Relaxed structures: GaN

In GaN, a fraction x of the Ga atoms was replaced by Al. Every composition used one cell of 12 atoms with 6 of these sites, and the atoms and the lattice relaxed.

GaN (P63mc), relaxed in PBEsol (GPAW):
{"group": "P6_3mc", "cell": {"a": 3.227, "c": 5.248}, "sites": [["Ga", "2b", "1/3", "2/3", 0.501], ["N", "2b", "1/3", "2/3", 0.124]]}

GaN (P63mc), relaxed in WC (SIESTA):
{"group": "P6_3mc", "cell": {"a": 3.196, "c": 5.213}, "sites": [["Ga", "2b", "1/3", "2/3", 0.0006], ["N", "2b", "1/3", "2/3", 0.6244]]}

AlGa2N3 (Cmc21), relaxed in PBE (VASP):
{"group": "Cmc2_1", "cell": {"a": 9.561, "b": 5.517, "c": 5.176}, "sites": [["Al", "4a", 0, 0.3355, 0.9987], ["Ga", "8b", 0.1656, 0.168, 0.4987], ["N", "4a", 0, 0.3426, 0.3675], ["N", "8b", 0.1622, 0.171, 0.8807]]}

AlGa2N3 (Cmc21), relaxed in WC (SIESTA):
{"group": "Cmc2_1", "cell": {"a": 9.506, "b": 5.486, "c": 5.151}, "sites": [["Al", "4a", 0, 0.3354, 0.9988], ["Ga", "8b", 0.1657, 0.1679, 0.4989], ["N", "4a", 0, 0.3416, 0.3683], ["N", "8b", 0.1627, 0.1705, 0.8801]]}

AlGaN2 (Cm), relaxed in PBE (VASP):
{"group": "Cm", "cell": {"a": 5.493, "b": 9.51, "c": 5.14, "beta": 90.0}, "sites": [["Al", "2a", 0.0024, 0, 0.0013], ["Al", "4b", 0.1658, 0.1655, 0.5022], ["Ga", "2a", 0.169, 0.5, 0.5015], ["Ga", "4b", 0.4986, 0.1678, 0.0013], ["N", "2a", 0.0096, 0, 0.6295], ["N", "2a", 0.1754, 0.5, 0.117], ["N", "4b", 0.162, 0.1621, 0.1307], ["N", "4b", 0.4955, 0.1713, 0.6161]]}

AlGaN2 (Cm), relaxed in PBEsol (GPAW):
{"group": "Cm", "cell": {"a": 5.493, "b": 9.508, "c": 5.131, "beta": 90.0}, "sites": [["Al", "2a", 0.0028, 0, 0.0011], ["Al", "4b", 0.1656, 0.1653, 0.5023], ["Ga", "2a", 0.1694, 0.5, 0.5022], ["Ga", "4b", 0.4983, 0.168, 0.0015], ["N", "2a", 0.0111, 0, 0.6302], ["N", "2a", 0.1773, 0.5, 0.116], ["N", "4b", 0.1612, 0.1612, 0.1319], ["N", "4b", 0.4947, 0.1721, 0.6146]]}

AlGaN2 (Cm), relaxed in WC (SIESTA):
{"group": "Cm", "cell": {"a": 5.467, "b": 9.463, "c": 5.118, "beta": 90.01}, "sites": [["Al", "2a", 0.1645, 0.5, 0.9989], ["Al", "4b", 0.0009, 0.3344, 0.4979], ["Ga", "2a", 0.498, 0.5, 0.4985], ["Ga", "4b", 0.1679, 0.1677, 0.9989], ["N", "2a", 0.1582, 0.5, 0.371], ["N", "2a", 0.4921, 0.5, 0.8822], ["N", "4b", 0.0041, 0.3374, 0.8699], ["N", "4b", 0.1707, 0.1707, 0.383]]}

Al5GaN6 (P31m), relaxed in WC (SIESTA):
{"group": "P31m", "cell": {"a": 5.425, "c": 5.046}, "sites": [["Al", "2b", "1/3", "2/3", 0.0023], ["Al", "3c", 0, 0.3355, 0.503], ["Ga", "1a", 0, 0, 0.0019], ["N", "1a", 0, 0, 0.6114], ["N", "2b", "1/3", "2/3", 0.6241], ["N", "3c", 0, 0.3416, 0.125]]}
